Computed properties of ZnSnSiO5 (C2/c)

This crystal was built from CdSnGeO5 (C2/c) by replacing Cd by Zn, then replacing Ge by Si.

r2SCAN: meta-GGA DFT (VASP), gave the structure
HSE06: hybrid DFT (VASP), at the r2SCAN geometry
PBEsol: plane-wave DFT (VASP), relaxed for itself
SevenNet-0: machine-learned potential, relaxed for itself

Computing times, on virtual CPUs of a shared Intel Xeon server
Method | k-points | One run
r2SCAN (VASP) | 5×5×4 | 3.2 min on 8 CPUs
PBEsol (VASP) | 5×5×4 | 3 min on 2 CPUs
LAK (VASP) | 5×5×4 | 9.5 min on 2 CPUs
HSE06 (VASP) | 3×3×2 | 2.2 min on 16 CPUs
SevenNet-0 | n/a | under 1 s on 1 CPU
One run is the wall time to compute the 16-atom cell from scratch, at fixed geometry with those k-points, plus any analysis of its bands, orbitals and charges, which differs between methods.

data_ZnSnSiO5
_symmetry_space_group_name_H-M 'C2/c'
_symmetry_Int_Tables_number 15
_cell_length_a 7.504
_cell_length_b 8.198
_cell_length_c 7.387
_cell_angle_alpha 90
_cell_angle_beta 118.94
_cell_angle_gamma 90
loop_
_atom_site_label
_atom_site_fract_x
_atom_site_fract_y
_atom_site_fract_z
O1 0 0.0916 0.75
O2 0.0155 0.2441 0.075
O3 0.3146 0.0104 0.6487
Si1 0 0.3533 0.25
Zn1 0 0.6806 0.25
Sn1 0 0 0

Zn has 3 O at 1.87 to 1.98 Å; Si has 4 O at 1.62 to 1.65 Å; Sn has 6 O at 1.99 to 2.07 Å.

Method | Band gap (eV) | Formation energy (eV/atom) | Volume per atom (Å³) | Harmonic-mean electron mass (m_e)
r2SCAN | 3.32 | −2.236 | 12.43 | 0.349
HSE06 | 4.52 | n/a | n/a | n/a
PBEsol | 2.54 | −2.076 | 12.49 | 0.329
SevenNet-0 | n/a | −2.019 | 12.89 | n/a

In r2SCAN the gap is direct; the valence edge is mainly O p; the conduction edge is mainly O s and Sn s.

At 0 K, SevenNet-0 finds it unstable, with imaginary vibration at the zone centre (down to 93i cm⁻¹).